Relaxed structures: SeO2

The amount of Fe in SeO2 was varied, by putting it in place of one Se atom (site 1 of 2) in cells of 48, 24 and 12 atoms. In each cell the atoms and the lattice relaxed.

Fe substituting for Se (site 1 of 2) in SeO2 (Pmc21), 6.25% Fe, spin-polarized, relaxed in r2SCAN+rVV10:
48
Lattice="0 8.5861 -0.3074 -5.0785 4.0216 7.539 5.0785 4.0216 7.539" pbc="T T T"
Se 0 8.152 -0.123
O 0 3.38 1.099
O 0 7.62 1.411
O -2.111 5.474 3.013
O 2.111 5.474 3.013
Se 0 4.187 3.572
O -1.321 2.808 3.705
O 1.321 2.808 3.705
Se 0 8.919 3.745
O -1.31 7.759 4.007
O 1.31 7.759 4.007
O 0 4.646 5.119
O 0 9.49 5.299
Se -2.43 9.602 6.35
Se 2.43 9.602 6.35
Se -2.664 5.27 6.544
Se 2.664 5.27 6.544
O -2.327 11.212 6.546
O 2.327 11.212 6.546
O -2.748 6.884 6.702
O 2.748 6.884 6.702
Se 0 12.413 7.308
O -3.841 9.378 7.411
O 3.841 9.378 7.411
Se 0 7.961 7.546
O -1.233 5.129 7.645
O 1.233 5.129 7.645
O -1.309 9.153 7.742
O 1.309 9.153 7.742
O -3.761 4.806 7.919
O 3.761 4.806 7.919
O 0 12.045 8.915
O 0 7.455 9.115
Se -2.67 11.083 10.228
Se 2.67 11.083 10.228
O -1.77 13.884 10.248
O 1.77 13.884 10.248
Se -2.248 6.86 10.295
Se 2.248 6.86 10.295
Fe 0 12.784 10.791
O -1.282 11.322 11.172
O 1.282 11.322 11.172
Se 0 8.815 11.433
O -1.303 7.586 11.653
O 1.303 7.586 11.653
O 0 13.39 12.3
O 0 9.262 13.012
Se 0 12.055 14.698

Fe substituting for Se (site 1 of 2) in SeO2 (Pmc21), 6.25% Fe, spin-polarized, relaxed in rVV10:
48
Lattice="0 8.5273 -0.2495 -5.2125 4.0536 7.782 5.2125 4.0536 7.782" pbc="T T T"
Se 0 8.132 0.036
O 0 3.545 1.152
O 0 7.63 1.62
O -2.015 5.335 3.042
O 2.015 5.335 3.042
Se 0 4.138 3.68
O -1.382 2.637 3.805
O 1.382 2.637 3.805
Se 0 8.834 3.994
O -1.383 7.671 4.231
O 1.383 7.671 4.231
O 0 4.614 5.245
O 0 9.362 5.607
Se -2.41 9.689 6.604
Se 2.41 9.689 6.604
Se -2.79 5.384 6.783
Se 2.79 5.384 6.783
O -2.19 11.325 6.766
O 2.19 11.325 6.766
O -2.97 7.027 6.886
O 2.97 7.027 6.886
O -3.941 9.623 7.587
O 3.941 9.623 7.587
Se 0 12.507 7.566
O -1.263 5.364 7.841
O 1.263 5.364 7.841
Se 0 7.986 7.939
O -1.375 9.181 8.108
O 1.375 9.181 8.108
O -3.832 4.878 8.256
O 3.832 4.878 8.256
O 0 12.05 9.177
O 0 7.53 9.559
Se -2.801 11.009 10.569
Se 2.801 11.009 10.569
O -1.743 13.743 10.625
O 1.743 13.743 10.625
Se -2.276 6.815 10.687
Se 2.276 6.815 10.687
Fe 0 12.658 11.127
O -1.308 11.101 11.443
O 1.308 11.101 11.443
Se 0 8.802 11.903
O -1.368 7.562 12.132
O 1.368 7.562 12.132
O 0 13.186 12.685
O 0 9.245 13.528
Se 0 12.237 15.19

Fe substituting for Se (site 1 of 2) in SeO2 (Pmc21), 12.5% Fe, spin-polarized, relaxed in r2SCAN+rVV10:
24
Lattice="-5.1119 -4.2482 0.2241 5.0875 -4.2003 0.4377 0.1763 3.6784 7.3829" pbc="T T T"
Se -4.89 -4.262 0.383
O -1.099 -3.412 0.366
Se 0.102 -4.721 0.541
O -3.773 -3.083 0.52
O 3.838 -3.147 0.729
O 1.426 -3.576 0.825
O 0.028 -0.691 1.746
O -0.151 -5.049 2.123
Se -2.969 -1.693 2.977
Se 2.802 -1.673 3.092
O -3.55 -3.201 3.456
Fe -0.05 -0.15 3.504
O 3.387 -3.167 3.638
O -1.479 -1.624 3.81
O 1.316 -1.581 3.943
Se -0.088 -3.751 4.332
O -1.458 -4.915 4.52
O 1.231 -4.952 4.671
O -0.13 0.299 5.277
O -0.178 -3.266 5.888
Se -1.707 0.6 6.132
O 3.324 -1.995 6.74
Se 2.754 0.632 6.846
O -2.6 -2.016 7.16

Fe substituting for Se (site 1 of 2) in SeO2 (Pmc21), 12.5% Fe, spin-polarized, relaxed in rVV10:
24
Lattice="-5.2279 -4.2906 0.26 5.1902 -4.2296 0.4552 0.1695 3.671 7.4814" pbc="T T T"
Se -4.997 -4.293 0.403
O -1.112 -3.451 0.389
Se 0.105 -4.807 0.613
O -3.847 -3.097 0.552
O 3.913 -3.091 0.743
O 1.486 -3.675 0.891
O 0.01 -0.706 1.774
O -0.17 -5.075 2.24
Se -3.058 -1.716 3.046
Se 2.878 -1.712 3.142
O -3.664 -3.258 3.543
Fe -0.034 -0.161 3.537
O 3.47 -3.234 3.723
O -1.514 -1.697 3.853
O 1.33 -1.649 3.978
Se -0.111 -3.739 4.433
O -1.527 -4.946 4.643
O 1.27 -4.96 4.803
O -0.113 0.212 5.324
O -0.217 -3.251 6.02
Se -1.746 0.542 6.214
O 3.394 -2.051 6.815
Se 2.783 0.589 6.936
O -2.783 -2.084 7.242

Fe substituting for Se (site 1 of 2) in SeO2 (Pmc21), 25% Fe, spin-polarized, relaxed in r2SCAN+rVV10:
12
Lattice="0 4.5319 -0.5898 -5.2012 0 0 0 -0.6331 7.0036" pbc="T T T"
O -3.892 1.083 0.106
O -1.309 1.083 0.106
O 0 3.934 0.917
Se -2.601 2.508 2.343
O -2.601 0.96 2.935
O -3.877 3.155 3.322
O -1.325 3.155 3.322
Fe 0 -0.225 3.361
O 0 0.694 4.728
Se -2.601 0.782 5.781
O -2.601 2.379 5.942
Se 0 3.82 6.325

Fe substituting for Se (site 1 of 2) in SeO2 (Pmc21), 25% Fe, spin-polarized, relaxed in rVV10:
12
Lattice="0 4.6597 -0.5986 -5.3679 0 0 0 -0.6674 6.9809" pbc="T T T"
O -4.014 1.104 0.126
O -1.354 1.104 0.126
O 0 3.981 0.884
Se -2.684 2.556 2.325
O -2.684 1.009 2.988
Fe 0 -0.301 3.337
O -3.982 3.276 3.316
O -1.386 3.276 3.316
O 0 0.691 4.683
Se -2.684 0.815 5.715
O -2.684 2.434 5.926
Se 0 3.942 6.255
